Relaxed structures: Cs2NaZnF6

In Cs2NaZnF6 at 4 GPa, every Zn atom was replaced by Cd or Hg. Each began in the structure of Cs2NaZnF6, and the atoms and the lattice relaxed at 4 GPa within its symmetry.

Cs2NaZnF6 (Fm-3m), at 4 GPa, relaxed in optPBE-vdW (VASP):
{"group": "Fm-3m", "cell": {"a": 8.588}, "sites": [["Cs", "8c", 0.25, 0.25, 0.25], ["F", "24e", 0, 0, 0.2675], ["Na", "4a", 0, 0, 0], ["Zn", "4b", 0, 0, 0.5]]}

Cs2NaZnF6 (Fm-3m), at 4 GPa, relaxed in LDA (VASP):
{"group": "Fm-3m", "cell": {"a": 8.298}, "sites": [["Cs", "8c", 0.25, 0.25, 0.25], ["F", "24e", 0, 0, 0.2676], ["Na", "4a", 0, 0, 0], ["Zn", "4b", 0, 0, 0.5]]}

Cs2NaZnF6 (Fm-3m), at 4 GPa, relaxed in MS2 (GPAW):
{"group": "Fm-3m", "cell": {"a": 8.519}, "sites": [["Cs", "8c", 0.25, 0.25, 0.25], ["F", "24e", 0, 0, 0.2706], ["Na", "4a", 0, 0, 0], ["Zn", "4b", 0, 0, 0.5]]}

Cs2NaZnF6 (Fm-3m), at 4 GPa, relaxed in vdW-DF-C09 (SIESTA):
{"group": "Fm-3m", "cell": {"a": 8.395}, "sites": [["Cs", "8c", 0.25, 0.25, 0.25], ["F", "24e", 0, 0, 0.2652], ["Na", "4a", 0, 0, 0], ["Zn", "4b", 0, 0, 0.5]]}

Cs2NaCdF6 (Fm-3m), at 4 GPa, relaxed in r2SCAN (our DFT code):
{"group": "Fm-3m", "cell": {"a": 8.68}, "sites": [["Cd", "4b", 0, 0, 0.5], ["Cs", "8c", 0.25, 0.25, 0.25], ["F", "24e", 0, 0, 0.2556], ["Na", "4a", 0, 0, 0]]}

Cs2NaCdF6 (Fm-3m), at 4 GPa, relaxed in PBEsol (our DFT code):
{"group": "Fm-3m", "cell": {"a": 8.65}, "sites": [["Cd", "4b", 0, 0, 0.5], ["Cs", "8c", 0.25, 0.25, 0.25], ["F", "24e", 0, 0, 0.2557], ["Na", "4a", 0, 0, 0]]}

Cs2NaCdF6 (Fm-3m), at 4 GPa, relaxed in optPBE-vdW (VASP):
{"group": "Fm-3m", "cell": {"a": 8.797}, "sites": [["Cd", "4b", 0, 0, 0.5], ["Cs", "8c", 0.25, 0.25, 0.25], ["F", "24e", 0, 0, 0.2538], ["Na", "4a", 0, 0, 0]]}

Cs2NaCdF6 (Fm-3m), at 4 GPa, relaxed in LDA (VASP):
{"group": "Fm-3m", "cell": {"a": 8.499}, "sites": [["Cd", "4b", 0, 0, 0.5], ["Cs", "8c", 0.25, 0.25, 0.25], ["F", "24e", 0, 0, 0.2531], ["Na", "4a", 0, 0, 0]]}

Cs2NaCdF6 (Fm-3m), at 4 GPa, relaxed in HSE06 (our DFT code):
{"group": "Fm-3m", "cell": {"a": 8.745}, "sites": [["Cd", "4b", 0, 0, 0.5], ["Cs", "8c", 0.25, 0.25, 0.25], ["F", "24e", 0, 0, 0.2572], ["Na", "4a", 0, 0, 0]]}

Cs2NaCdF6 (Fm-3m), at 4 GPa, relaxed in vdW-DF-C09 (SIESTA):
{"group": "Fm-3m", "cell": {"a": 8.597}, "sites": [["Cd", "4b", 0, 0, 0.5], ["Cs", "8c", 0.25, 0.25, 0.25], ["F", "24e", 0, 0, 0.2529], ["Na", "4a", 0, 0, 0]]}

Cs2NaHgF6 (Fm-3m), at 4 GPa, relaxed in r2SCAN (our DFT code):
{"group": "Fm-3m", "cell": {"a": 8.736}, "sites": [["Cs", "8c", 0.25, 0.25, 0.25], ["F", "24e", 0, 0, 0.2523], ["Hg", "4b", 0, 0, 0.5], ["Na", "4a", 0, 0, 0]]}

Cs2NaHgF6 (Fm-3m), at 4 GPa, relaxed in PBEsol (our DFT code):
{"group": "Fm-3m", "cell": {"a": 8.71}, "sites": [["Cs", "8c", 0.25, 0.25, 0.25], ["F", "24e", 0, 0, 0.2524], ["Hg", "4b", 0, 0, 0.5], ["Na", "4a", 0, 0, 0]]}

Cs2NaHgF6 (Fm-3m), at 4 GPa, relaxed in optPBE-vdW (VASP):
{"group": "Fm-3m", "cell": {"a": 8.855}, "sites": [["Cs", "8c", 0.25, 0.25, 0.25], ["F", "24e", 0, 0, 0.2507], ["Hg", "4b", 0, 0, 0.5], ["Na", "4a", 0, 0, 0]]}

Cs2NaHgF6 (Fm-3m), at 4 GPa, relaxed in LDA (VASP):
{"group": "Fm-3m", "cell": {"a": 8.562}, "sites": [["Cs", "8c", 0.25, 0.25, 0.25], ["F", "24e", 0, 0, 0.2497], ["Hg", "4b", 0, 0, 0.5], ["Na", "4a", 0, 0, 0]]}

Cs2NaHgF6 (Fm-3m), at 4 GPa, relaxed in MS2 (GPAW):
{"group": "Fm-3m", "cell": {"a": 8.778}, "sites": [["Cs", "8c", 0.25, 0.25, 0.25], ["F", "24e", 0, 0, 0.2523], ["Hg", "4b", 0, 0, 0.5], ["Na", "4a", 0, 0, 0]]}

Cs2NaHgF6 (Fm-3m), at 4 GPa, relaxed in HSE06 (our DFT code):
{"group": "Fm-3m", "cell": {"a": 8.796}, "sites": [["Cs", "8c", 0.25, 0.25, 0.25], ["F", "24e", 0, 0, 0.2544], ["Hg", "4b", 0, 0, 0.5], ["Na", "4a", 0, 0, 0]]}

Cs2NaHgF6 (Fm-3m), at 4 GPa, relaxed in vdW-DF-C09 (SIESTA):
{"group": "Fm-3m", "cell": {"a": 8.646}, "sites": [["Cs", "8c", 0.25, 0.25, 0.25], ["F", "24e", 0, 0, 0.2493], ["Hg", "4b", 0, 0, 0.5], ["Na", "4a", 0, 0, 0]]}
